Monoclinic In4AlP3N2 from first principles

This crystal was modelled from In4AlP5 (Imm2; itself made from InP by substitution) by replacing 40% of the P by N in an ordered pattern.

How was it computed?
We optimised the atoms and lattice with plane-wave r2SCAN in our DFT code, keeping the symmetry. We then ran the hybrid HSE06 (our DFT code) on the result. For comparison we relaxed it with PBEsol (our DFT code).

Computing times, on virtual CPUs of a shared AMD EPYC server
Method | k-points | One run
r2SCAN (our DFT code) | 6×6×6 | 1.9 min on 1 CPU
r2SCAN (VASP) | 6×6×6 | not given
PBEsol (our DFT code) | 6×6×6 | 74 s on 1 CPU
MS-PBEl (VASP) | 6×6×6 | not given
HISS (our DFT code) | 5×5×5 | 77 s on 4 CPUs
HSE06 (our DFT code) | 5×5×5 | 71 s on 4 CPUs
One run is the wall time to compute the 10-atom cell from scratch, at fixed geometry with those k-points, plus any analysis of its bands, orbitals and charges, which differs between methods. Semilocal runs correct the energies, forces and stresses of HISS (our DFT code) and HSE06 (our DFT code) for a coarse k-mesh, and a single run's time leaves them out.

The formation energy's elemental references include orthorhombic P. The HSE06 k-mesh is coarse, which can put its gap about 0.1 eV off.

What does the calculation predict?
Band gap (eV): r2SCAN gives 0.00, HSE06 gives 0.30, PBEsol gives 0.00
Formation energy (eV/atom): r2SCAN gives −0.295, PBEsol gives −0.163
Volume per atom (Å³): r2SCAN gives 20.04, PBEsol gives 19.83
Bulk modulus (GPa): PBEsol gives 91

It has no band gap in r2SCAN. The hybrid HISS in our DFT code disagrees on the band gap, giving 0.71 eV.

What is known of its stability?
At 0 K, PBEsol finds no imaginary vibration at the zone centre. Its r2SCAN energy of mixing from In4AlP5 and In4AlN5 in the Imm2 structure is +113 meV/atom.

Where are the atoms?
The crystal is monoclinic (Cm). Its primitive cell in POSCAR format:
In4AlP3N2
1.0
-3.8566 0 0
0 0.0444 -5.4197
1.9283 -9.567 -2.6316
Al P N In
1 3 2 4
Direct
0.0173 0.015 0.0346
0.6996 0.5378 0.3992
0.9082 0.3333 0.8164
0.5017 0.7821 0.0035
0.2944 0.9538 0.5887
0.0972 0.1381 0.1944
0.1968 0.8362 0.3936
0.8029 0.1538 0.6058
0.3881 0.6402 0.7762
0.5939 0.3596 0.1877